Relaxed structures: Bi3Se4

Hydrostatic pressure was applied to Bi3Se4. The atoms and the lattice relaxed at each pressure.

Bi3Se4 (R-3m), at 0.5 GPa, relaxed in r2SCAN+D3(BJ) (VASP):
{"group": "R-3m", "cell": {"a": 4.316, "c": 37.286}, "sites": [["Bi", "3a", 0, 0, 0], ["Bi", "6c", 0, 0, 0.4285], ["Se", "6c", 0, 0, 0.1322], ["Se", "6c", 0, 0, 0.2901]]}

Bi3Se4 (R-3m), at 0.5 GPa, relaxed in rev-vdW-DF2 (VASP):
{"group": "R-3m", "cell": {"a": 4.339, "c": 36.989}, "sites": [["Bi", "3a", 0, 0, 0], ["Bi", "6c", 0, 0, 0.4296], ["Se", "6c", 0, 0, 0.1346], ["Se", "6c", 0, 0, 0.2893]]}

Bi3Se4 (R-3m), at 1 GPa, relaxed in r2SCAN+D3(BJ) (VASP):
{"group": "R-3m", "cell": {"a": 4.309, "c": 36.906}, "sites": [["Bi", "3a", 0, 0, 0], ["Bi", "6c", 0, 0, 0.4289], ["Se", "6c", 0, 0, 0.133], ["Se", "6c", 0, 0, 0.2898]]}

Bi3Se4 (R-3m), at 1 GPa, relaxed in rev-vdW-DF2 (VASP):
{"group": "R-3m", "cell": {"a": 4.332, "c": 36.661}, "sites": [["Bi", "3a", 0, 0, 0], ["Bi", "6c", 0, 0, 0.43], ["Se", "6c", 0, 0, 0.1353], ["Se", "6c", 0, 0, 0.2891]]}

Bi3Se4 (R-3m), at 1.5 GPa, relaxed in r2SCAN+D3(BJ) (VASP):
{"group": "R-3m", "cell": {"a": 4.304, "c": 36.567}, "sites": [["Bi", "3a", 0, 0, 0], ["Bi", "6c", 0, 0, 0.4292], ["Se", "6c", 0, 0, 0.1336], ["Se", "6c", 0, 0, 0.2896]]}

Bi3Se4 (R-3m), at 1.5 GPa, relaxed in rev-vdW-DF2 (VASP):
{"group": "R-3m", "cell": {"a": 4.325, "c": 36.388}, "sites": [["Bi", "3a", 0, 0, 0], ["Bi", "6c", 0, 0, 0.4302], ["Se", "6c", 0, 0, 0.1358], ["Se", "6c", 0, 0, 0.2889]]}

Bi3Se4 (R-3m), at 2 GPa, relaxed in r2SCAN+D3(BJ) (VASP):
{"group": "R-3m", "cell": {"a": 4.298, "c": 36.274}, "sites": [["Bi", "3a", 0, 0, 0], ["Bi", "6c", 0, 0, 0.4295], ["Se", "6c", 0, 0, 0.1342], ["Se", "6c", 0, 0, 0.2894]]}

Bi3Se4 (R-3m), at 2 GPa, relaxed in rev-vdW-DF2 (VASP):
{"group": "R-3m", "cell": {"a": 4.318, "c": 36.133}, "sites": [["Bi", "3a", 0, 0, 0], ["Bi", "6c", 0, 0, 0.4304], ["Se", "6c", 0, 0, 0.1363], ["Se", "6c", 0, 0, 0.2887]]}
